Computed properties of CdMg4S2Se3 (Imm2)

This crystal was modelled from CdZn4S2Se3 (Imm2; itself made from CdZn4Se5 by substitution) by replacing Zn by Mg.

Method
Our DFT code relaxed the cell in r2SCAN, with our DFT code's soft PAW datasets, plane waves to 500 eV, Gaussian smearing of 0.02 eV. A copy was also relaxed with the hybrid HSE06 (our DFT code).

Computing times, on virtual CPUs of a shared AMD EPYC server
Method | k-points | One run
r2SCAN (our DFT code) | 6×6×6 | 2.5 min on 1 CPU
r2SCAN+rVV10 (our DFT code) | 6×6×6 | 83 s on 1 CPU
r2SCAN0 (our DFT code) | 4×4×4 | 5.3 min on 4 CPUs
HSE06 (our DFT code) | 4×4×4 | 3.7 min on 2 CPUs
One run is the wall time to compute the 10-atom cell from scratch, at fixed geometry with those k-points, plus any analysis of its bands, orbitals and charges, which differs between methods. Semilocal runs correct the energies, forces and stresses of r2SCAN0 (our DFT code) and HSE06 (our DFT code) for a coarse k-mesh, and a single run's time leaves them out.

The formation energy's elemental references include the S8 molecule. The HSE06 k-mesh is coarse, which can put its gap about 0.1 eV off.

Properties
Property | r2SCAN | HSE06
Band gap (eV) | 2.72 | 3.11
Formation energy (eV/atom) | −1.385 | −1.326
Volume per atom (Å³) | 25.30 | 25.37
Harmonic-mean electron mass (m_e) | 0.241 | 0.226

In r2SCAN the gap is direct; the valence edge is mainly Se p. r2SCAN0 typically makes a semiconductor's gap 0.7 eV too wide. The hybrid r2SCAN0 in our DFT code disagrees on the band gap, giving 4.16 eV. LDA in the program VASP disagrees on the band gap, giving 1.93 eV.

Stability
At 0 K, the machine-learned potential PET-OMAD-S finds no imaginary vibration in a supercell of 40 atoms.

Structure
The crystal is orthorhombic (Imm2). Its primitive cell in JSON:
{"lattice_angstrom": [[0.0, 0.0, 4.1553], [0.0, -4.1629, 0.0], [14.6264, 2.0815, 2.0777]], "species": ["S", "S", "Mg", "Mg", "Mg", "Mg", "Se", "Se", "Se", "Cd"], "fractional": [[0.7488, 0.7512, 0.5023], [0.5549, 0.9451, 0.8902], [0.8976, 0.1024, 0.2048], [0.2948, 0.7052, 0.4104], [0.7028, 0.2972, 0.5945], [0.1004, 0.8996, 0.7992], [0.1516, 0.3484, 0.6968], [0.9487, 0.5513, 0.1026], [0.3461, 0.1539, 0.3077], [0.5042, 0.4958, 0.9915]]}